Crystal record: Sr3CaHg2Sn2 (P-4m2)

This crystal was modelled from Sr2HgSn (Fm-3m) by replacing 25% of the Sr by Ca in an ordered pattern.

Structure relaxed by PBE in our DFT code. Also run on that structure: the hybrid HSE06@PBE (GPAW). Relaxed separately: the machine-learned potential PET-MAD-S 1.6.

Computing times, on virtual CPUs of a shared Intel Xeon (Granite Rapids) server
Method | k-points | One run
PBE (our DFT code) | 4×4×3 | 23 s on 1 CPU
HSE06@PBE (GPAW) | 3×3×2 | not given
PET-MAD-S 1.6 | n/a | under 1 s on 1 CPU
One run is the wall time to compute the 8-atom cell from scratch, at fixed geometry with those k-points, plus any analysis of its bands, orbitals and charges, which differs between methods.

Spin-orbit coupling is left out of the properties listed below, though the crystal holds Hg.

Property | PBE | HSE06@PBE | PET-MAD-S 1.6
Band gap (eV) | 0.23 | 0.40 | n/a
Formation energy (eV/atom) | −0.659 | n/a | −0.738
Volume per atom (Å³) | 32.04 | n/a | 30.96
Bulk modulus (GPa) | 32 | n/a | 39
Shear modulus (GPa) | 24 | n/a | 31
Debye temperature from elasticity (K) | 205 | n/a | 232

The PBE gap is so narrow that the bands may be crossed or inverted.

At 0 K, PBE finds no imaginary vibration at the zone centre. Its PBE energy of mixing from Sr2HgSn and Ca2HgSn in the Fm-3m structure is +6 meV/atom.

The crystal is tetragonal (P-4m2). Its primitive cell in JSON:
{"lattice_angstrom": [[0.0, -4.0148, -4.0148], [0.0, -4.0148, 4.0148], [-7.9503, 0.0, 0.0]], "species": ["Ca", "Sr", "Sr", "Sr", "Sn", "Sn", "Hg", "Hg"], "fractional": [[0.5, 0.0, 0.75], [0.0, 0.5, 0.25], [0.5, 0.0, 0.25], [0.0, 0.5, 0.75], [0.0, 0.0, 0.9909], [0.5, 0.5, 0.5091], [0.0, 0.0, 0.5108], [0.5, 0.5, 0.9892]]}